Mo3GeSi5 (I4mm)

This crystal was derived from W3GeSi5 (I4mm; itself made from WSi2 by substitution) by replacing W by Mo.

The geometry is from r2SCAN (VASP, 500 eV cutoff) under symmetry constraints. Values from PBEsol (VASP) and the machine-learned potential SevenNet-l3i5 follow a separate relaxation.

Computing times, on virtual CPUs of a shared Intel Xeon server
Method | k-points | One run
r2SCAN (VASP) | 9×9×9 | 3.5 min on 2 CPUs
PBEsol (VASP) | 9×9×9 | 3 min on 1 CPU
MVS (VASP) | 9×9×9 | 3 min on 2 CPUs
r2SCAN+rVV10 (VASP) | 9×9×9 | 5.6 min on 1 CPU
HSE06 (VASP) | 10×10×10 | 2.4 h on 16 CPUs
SevenNet-l3i5 | n/a | under 1 s on 1 CPU
One run is the wall time to compute the 9-atom cell from scratch, at fixed geometry with those k-points, plus any analysis of its bands, orbitals and charges, which differs between methods. HSE06 (VASP) takes its exact exchange from every second k-point along each axis.

The density of states is a broadened average over interpolated bands, and can be 20% or more from the value at the Fermi level itself.

The crystal is tetragonal (I4mm). Its primitive cell in fractional coordinates:
a, b, c = 3.223, 3.223, 12.048 Å; α, β, γ = 97.69°, 82.31°, 90°
Si 0.8899 0.1101 0.2202
Si 0.2189 0.7811 0.5622
Si 0.1107 0.8893 0.7787
Si 0.5545 0.4455 0.891
Si 0.4458 0.5542 0.1084
Ge 0.7789 0.2211 0.4422
Mo 0.0005 0.9995 0.999
Mo 0.3357 0.6643 0.3287
Mo 0.6652 0.3348 0.6696

Formation energy (eV/atom): r2SCAN gives −0.392, PBEsol gives −0.533, SevenNet-l3i5 gives −0.433
Volume per atom (Å³): r2SCAN gives 13.66, PBEsol gives 13.55, SevenNet-l3i5 gives 13.99
Bulk modulus (GPa): SevenNet-l3i5 gives 204
Density of states at E_F (states/eV per atom): r2SCAN gives 0.07, PBEsol gives 0.09

It has no band gap in r2SCAN, and the states at the Fermi level are mainly Mo d. It has none in HSE06 either.

At 0 K, SevenNet-l3i5 finds no imaginary vibration in a supercell of 36 atoms.